Relaxed structures: Ga2S3

In Ga2S3, every S atom was replaced by Se or Te. Each began in the structure of Ga2S3, and the atoms and the lattice relaxed within its symmetry.

Ga2Se3 (Imm2), relaxed in PBEsol (Quantum ESPRESSO):
{"group": "Imm2", "cell": {"a": 3.826, "b": 11.51, "c": 5.529}, "sites": [["Ga", "4d", 0, 0.1601, 0.0023], ["Se", "2a", 0, 0, 0.2643], ["Se", "4d", 0, 0.3443, 0.2216]]}

Ga2Se3 (Imm2), relaxed in LDA (GPAW):
{"group": "Imm2", "cell": {"a": 3.796, "b": 11.389, "c": 5.448}, "sites": [["Ga", "4d", 0, 0.1601, 0.0022], ["Se", "2a", 0, 0, 0.2709], ["Se", "4d", 0, 0.3466, 0.2184]]}

Ga2Te3 (Imm2), relaxed in PBEsol (Quantum ESPRESSO):
{"group": "Imm2", "cell": {"a": 4.139, "b": 12.41, "c": 5.927}, "sites": [["Ga", "4d", 0, 0.3385, 0.0024], ["Te", "2b", 0, 0.5, 0.2737], ["Te", "4d", 0, 0.1512, 0.2168]]}

Ga2Te3 (Imm2), relaxed in LDA (GPAW):
{"group": "Imm2", "cell": {"a": 4.097, "b": 12.273, "c": 5.853}, "sites": [["Ga", "4d", 0, 0.1614, 0.9978], ["Te", "2a", 0, 0, 0.7247], ["Te", "4d", 0, 0.3491, 0.7838]]}

Ga2Se3 (Imm2), held on the lattice of Ga2S3, relaxed in LDA (GPAW):
{"group": "Imm2", "cell": {"a": 3.629, "b": 10.913, "c": 5.204}, "sites": [["Ga", "4d", 0, 0.1601, 0.004], ["Se", "2a", 0, 0, 0.2935], ["Se", "4d", 0, 0.3555, 0.2053]]}
